Relaxed structures: InGaP2

A uniaxial stress strained InGaP2 along [001]. Positive strain is tensile. Indices refer to the conventional cell of the ordered crystal (P-4m2). The atoms and the rest of the lattice relaxed, so that the only stress is the imposed one.

InGaP2 (P-4m2), relaxed in rVV10 (VASP):
{"group": "P-4m2", "cell": {"a": 4.058, "c": 5.787}, "sites": [["Ga", "1c", 0.5, 0.5, 0.5], ["In", "1a", 0, 0, 0], ["P", "2g", 0, 0.5, 0.2707]]}

InGaP2 (P-4m2), -1% uniaxial strain along [001], relaxed in r2SCAN (VASP):
{"group": "P-4m2", "cell": {"a": 4.015, "c": 5.656}, "sites": [["Ga", "1c", 0.5, 0.5, 0.5], ["In", "1a", 0, 0, 0], ["P", "2g", 0, 0.5, 0.2713]]}

InGaP2 (P-4m2), -1% uniaxial strain along [001], relaxed in PBEsol (Quantum ESPRESSO):
{"group": "P-4m2", "cell": {"a": 4.005, "c": 5.633}, "sites": [["Ga", "1c", 0.5, 0.5, 0.5], ["In", "1a", 0, 0, 0], ["P", "2g", 0, 0.5, 0.2713]]}

InGaP2 (P-4m2), -1% uniaxial strain along [001], relaxed in rVV10 (VASP):
{"group": "P-4m2", "cell": {"a": 4.072, "c": 5.729}, "sites": [["Ga", "1c", 0.5, 0.5, 0.5], ["In", "1a", 0, 0, 0], ["P", "2g", 0, 0.5, 0.2708]]}

InGaP2 (P-4m2), -0.5% uniaxial strain along [001], relaxed in r2SCAN (VASP):
{"group": "P-4m2", "cell": {"a": 4.008, "c": 5.685}, "sites": [["Ga", "1c", 0.5, 0.5, 0.5], ["In", "1a", 0, 0, 0], ["P", "2g", 0, 0.5, 0.2713]]}

InGaP2 (P-4m2), -0.5% uniaxial strain along [001], relaxed in PBEsol (Quantum ESPRESSO):
{"group": "P-4m2", "cell": {"a": 3.998, "c": 5.662}, "sites": [["Ga", "1c", 0.5, 0.5, 0.5], ["In", "1a", 0, 0, 0], ["P", "2g", 0, 0.5, 0.2713]]}

InGaP2 (P-4m2), -0.5% uniaxial strain along [001], relaxed in rVV10 (VASP):
{"group": "P-4m2", "cell": {"a": 4.065, "c": 5.758}, "sites": [["Ga", "1c", 0.5, 0.5, 0.5], ["In", "1a", 0, 0, 0], ["P", "2g", 0, 0.5, 0.2708]]}

InGaP2 (P-4m2), +0.5% uniaxial strain along [001], relaxed in r2SCAN (VASP):
{"group": "P-4m2", "cell": {"a": 3.995, "c": 5.742}, "sites": [["Ga", "1c", 0.5, 0.5, 0.5], ["In", "1a", 0, 0, 0], ["P", "2g", 0, 0.5, 0.2712]]}

InGaP2 (P-4m2), +0.5% uniaxial strain along [001], relaxed in PBEsol (Quantum ESPRESSO):
{"group": "P-4m2", "cell": {"a": 3.985, "c": 5.719}, "sites": [["Ga", "1c", 0.5, 0.5, 0.5], ["In", "1a", 0, 0, 0], ["P", "2g", 0, 0.5, 0.2711]]}

InGaP2 (P-4m2), +0.5% uniaxial strain along [001], relaxed in rVV10 (VASP):
{"group": "P-4m2", "cell": {"a": 4.051, "c": 5.816}, "sites": [["Ga", "1c", 0.5, 0.5, 0.5], ["In", "1a", 0, 0, 0], ["P", "2g", 0, 0.5, 0.2707]]}

InGaP2 (P-4m2), +1% uniaxial strain along [001], relaxed in r2SCAN (VASP):
{"group": "P-4m2", "cell": {"a": 3.988, "c": 5.77}, "sites": [["Ga", "1c", 0.5, 0.5, 0.5], ["In", "1a", 0, 0, 0], ["P", "2g", 0, 0.5, 0.2711]]}

InGaP2 (P-4m2), +1% uniaxial strain along [001], relaxed in PBEsol (Quantum ESPRESSO):
{"group": "P-4m2", "cell": {"a": 3.978, "c": 5.747}, "sites": [["Ga", "1c", 0.5, 0.5, 0.5], ["In", "1a", 0, 0, 0], ["P", "2g", 0, 0.5, 0.2711]]}

InGaP2 (P-4m2), +1% uniaxial strain along [001], relaxed in rVV10 (VASP):
{"group": "P-4m2", "cell": {"a": 4.045, "c": 5.845}, "sites": [["Ga", "1c", 0.5, 0.5, 0.5], ["In", "1a", 0, 0, 0], ["P", "2g", 0, 0.5, 0.2706]]}

InGaP2 (P-4m2), +1% uniaxial strain along [001], other dimensions held, relaxed in r2SCAN (VASP):
{"group": "P-4m2", "cell": {"a": 4.001, "c": 5.77}, "sites": [["Ga", "1c", 0.5, 0.5, 0.5], ["In", "1a", 0, 0, 0], ["P", "2g", 0, 0.5, 0.2711]]}

InGaP2 (P-4m2), +1% uniaxial strain along [001], other dimensions held, relaxed in PBEsol (Quantum ESPRESSO):
{"group": "P-4m2", "cell": {"a": 3.991, "c": 5.747}, "sites": [["Ga", "1c", 0.5, 0.5, 0.5], ["In", "1a", 0, 0, 0], ["P", "2g", 0, 0.5, 0.271]]}

InGaP2 (P-4m2), +1% uniaxial strain along [001], other dimensions held, relaxed in rVV10 (VASP):
{"group": "P-4m2", "cell": {"a": 4.058, "c": 5.845}, "sites": [["Ga", "1c", 0.5, 0.5, 0.5], ["In", "1a", 0, 0, 0], ["P", "2g", 0, 0.5, 0.2706]]}
